Relaxed structures: TaNb3As2P2

The amount of S in TaNb3As2P2 was varied, by putting it in place of one P atom (next to 6 Nb) in cells of 24 and 16 atoms. In each cell the atoms and the lattice relaxed.

S substituting for P (next to 6 Nb) in TaNb3As2P2 (Cm), 16.7% S, relaxed in PBEsol (VASP):
24
Lattice="1.9019 3.3474 -6.5191 5.9764 -5.0211 -0.0244 -5.9768 -5.0215 0.0241" pbc="T T T"
Nb -1.381 -3.346 -5.705
Nb 4.597 -1.673 -5.73
Nb -1.381 -0.004 -5.704
Nb 1.485 -5.028 -4.875
Nb 1.474 -1.673 -4.875
Nb 1.484 1.68 -4.875
P 3.273 -3.345 -4.351
P 3.273 -0.002 -4.351
S -2.704 -1.674 -4.328
As 0.037 -6.694 -3.525
As 0.048 -3.357 -3.526
As 0.047 0.009 -3.527
Nb 3.642 -5.024 -2.479
Nb -2.332 -3.345 -2.455
Nb 3.647 -1.675 -2.474
Ta 0.529 -8.368 -1.612
Ta 0.528 -5.022 -1.609
Ta 0.528 -1.673 -1.618
P 2.318 -6.697 -1.082
P -3.653 -5.02 -1.074
P 2.32 -3.348 -1.09
As -0.914 -6.7 -0.261
As 5.06 -5.021 -0.296
As -0.913 -3.343 -0.265

S substituting for P (next to 6 Nb) in TaNb3As2P2 (Cm), 16.7% S, relaxed in r2SCAN+rVV10 (VASP):
24
Lattice="1.9154 3.3715 -6.565 6.046 -5.0571 -0.0166 -6.0465 -5.0578 0.0163" pbc="T T T"
Nb -1.397 -3.375 -5.752
Nb 4.648 -1.685 -5.767
Nb -1.397 0.002 -5.753
Nb 1.493 -5.057 -4.91
Nb 1.487 -1.686 -4.909
Nb 1.492 1.685 -4.91
P 3.303 -3.37 -4.38
S -2.743 -1.686 -4.364
P 3.303 -0.002 -4.38
As 0.034 -6.743 -3.545
As 0.041 -3.379 -3.544
As 0.041 0.007 -3.546
Nb 3.683 -5.054 -2.486
Nb -2.362 -3.375 -2.469
Nb 3.686 -1.687 -2.487
Ta 0.536 -8.429 -1.623
Ta 0.536 -5.058 -1.62
Ta 0.536 -1.684 -1.628
P 2.332 -6.745 -1.094
P -3.712 -5.056 -1.086
P 2.332 -3.371 -1.098
As -0.921 -6.747 -0.271
As 5.124 -5.056 -0.295
As -0.919 -3.369 -0.274

S substituting for P (next to 6 Nb) in TaNb3As2P2 (Cm), 16.7% S, relaxed in PBE (CP2K):
24
Lattice="1.9236 3.3846 -6.5937 6.0704 -5.0769 -0.0172 -6.0708 -5.0773 0.0169" pbc="T T T"
Nb -1.407 -3.387 -5.777
Nb 4.663 -1.692 -5.792
Nb -1.406 0 -5.776
Nb 1.504 -5.08 -4.931
Nb 1.496 -1.692 -4.93
Nb 1.503 1.695 -4.931
P 3.318 -3.382 -4.4
S -2.753 -1.693 -4.383
P 3.317 -0.002 -4.399
As 0.034 -6.769 -3.561
As 0.043 -3.393 -3.56
As 0.042 0.008 -3.562
Nb 3.694 -5.076 -2.5
Nb -2.375 -3.386 -2.483
Nb 3.698 -1.693 -2.499
Ta 0.541 -8.461 -1.629
Ta 0.54 -5.078 -1.626
Ta 0.54 -1.691 -1.635
P 2.343 -6.771 -1.097
P -3.724 -5.076 -1.092
P 2.344 -3.385 -1.103
As -0.925 -6.773 -0.271
As 5.143 -5.076 -0.297
As -0.923 -3.381 -0.275

S substituting for P (next to 6 Nb) in TaNb3As2P2 (Cm), 25% S, relaxed in PBEsol (VASP):
16
Lattice="-5.9762 1.6725 0.0242 0.0003 6.6912 0.0002 1.9014 -3.3456 -6.5168" pbc="T T T"
Nb -1.38 -0.004 -5.701
Nb -1.385 3.348 -5.703
Nb -4.495 -0.003 -4.848
Nb -4.492 3.349 -4.85
P -2.702 1.672 -4.325
S -2.706 5.019 -4.327
As 0.049 0.005 -3.525
As 0.042 3.341 -3.522
Nb -2.333 -0.003 -2.455
Nb -2.334 3.348 -2.453
Ta -5.446 3.346 -1.585
Ta -5.447 6.691 -1.588
P -3.652 1.672 -1.074
P -3.657 5.018 -1.056
As -0.913 3.346 -0.262
As -0.918 6.691 -0.269

S substituting for P (next to 6 Nb) in TaNb3As2P2 (Cm), 25% S, relaxed in r2SCAN+rVV10 (VASP):
16
Lattice="-6.0445 1.6845 0.0174 0.0004 6.7397 0.0002 1.9154 -3.3699 -6.5654" pbc="T T T"
Nb -1.395 0.003 -5.752
Nb -1.398 3.365 -5.753
Nb -4.555 0.004 -4.89
Nb -4.552 3.366 -4.893
P -2.74 1.684 -4.364
S -2.743 5.055 -4.365
As 0.042 0.004 -3.545
As 0.039 3.366 -3.544
Nb -2.362 0.004 -2.469
Nb -2.363 3.365 -2.469
Ta -5.507 3.37 -1.604
Ta -5.507 6.739 -1.607
P -3.709 1.684 -1.084
P -3.711 5.054 -1.077
As -0.919 3.37 -0.273
As -0.921 6.74 -0.276

S substituting for P (next to 6 Nb) in TaNb3As2P2 (Cm), 25% S, relaxed in PBE (CP2K):
16
Lattice="-6.0702 1.6911 0.0174 0.0003 6.7654 0.0001 1.9236 -3.3827 -6.5932" pbc="T T T"
Nb -1.405 0.001 -5.775
Nb -1.41 3.381 -5.776
Nb -4.57 0 -4.911
Nb -4.567 3.382 -4.913
P -2.751 1.69 -4.382
S -2.755 5.074 -4.383
As 0.044 0.004 -3.561
As 0.038 3.378 -3.559
Nb -2.376 0.002 -2.483
Nb -2.377 3.38 -2.483
Ta -5.527 3.383 -1.61
Ta -5.529 6.765 -1.613
P -3.723 1.691 -1.091
P -3.726 5.074 -1.078
As -0.923 3.383 -0.273
As -0.927 6.766 -0.277
